Relaxed structures: ThPS

Superlattices of ThPS and ThPSe were built with (100) interfaces. Each has n planes of S and then n of Se, and n was varied. Indices refer to the conventional cell of the ordered crystal (P4/nmm). Each stands free: its atoms and lattice relaxed, so the two kinds of layer share one in-plane lattice. The two pure crystals are given unstrained, in the same structure.

ThPS (P4/nmm), unstable to distortion according to a learned potential, relaxed in r2SCAN:
{"group": "P4/nmm", "origin": 2, "cell": {"a": 3.973, "c": 8.22}, "sites": [["P", "2a", 0.25, 0.75, 0], ["S", "2c", 0.25, 0.25, 0.3683], ["Th", "2c", 0.25, 0.25, 0.734]]}

ThPS (P4/nmm), unstable to distortion according to a learned potential, relaxed in PBEsol:
{"group": "P4/nmm", "origin": 2, "cell": {"a": 3.906, "c": 8.128}, "sites": [["P", "2a", 0.25, 0.75, 0], ["S", "2c", 0.25, 0.25, 0.3665], ["Th", "2c", 0.25, 0.25, 0.7292]]}

Th2P2SeS (P4mm), 1 + 1 superlattice, unstable to distortion according to a learned potential, relaxed in PBEsol:
{"group": "P4mm", "cell": {"a": 3.962, "c": 8.25}, "sites": [["P", "2c", 0, 0.5, 0.0009], ["S", "1b", 0.5, 0.5, 0.3649], ["Se", "1a", 0, 0, 0.6306], ["Th", "1a", 0, 0, 0.2634], ["Th", "1b", 0.5, 0.5, 0.7393]]}

Th2P2SeS (P21/m), 2 + 2 superlattice, unstable to distortion according to a learned potential, relaxed in PBEsol:
{"group": "P2_1/m", "cell": {"a": 7.972, "b": 3.96, "c": 8.199, "beta": 90.63}, "sites": [["P", "2e", 0.1103, 0.25, 0.0047], ["P", "2e", 0.3477, 0.75, 0.0076], ["S", "2e", 0.1291, 0.75, 0.6369], ["Se", "2e", 0.3754, 0.25, 0.3732], ["Th", "2e", 0.1159, 0.75, 0.2757], ["Th", "2e", 0.375, 0.25, 0.7537]]}

ThPSe (P4/nmm), unstable to distortion according to a learned potential, relaxed in r2SCAN:
{"group": "P4/nmm", "origin": 2, "cell": {"a": 4.09, "c": 8.411}, "sites": [["P", "2a", 0.25, 0.75, 0], ["Se", "2c", 0.25, 0.25, 0.3688], ["Th", "2c", 0.25, 0.25, 0.7491]]}

ThPSe (P4/nmm), unstable to distortion according to a learned potential, relaxed in PBEsol:
{"group": "P4/nmm", "origin": 2, "cell": {"a": 4.015, "c": 8.34}, "sites": [["P", "2a", 0.25, 0.75, 0], ["Se", "2c", 0.25, 0.25, 0.3684], ["Th", "2c", 0.25, 0.25, 0.7446]]}
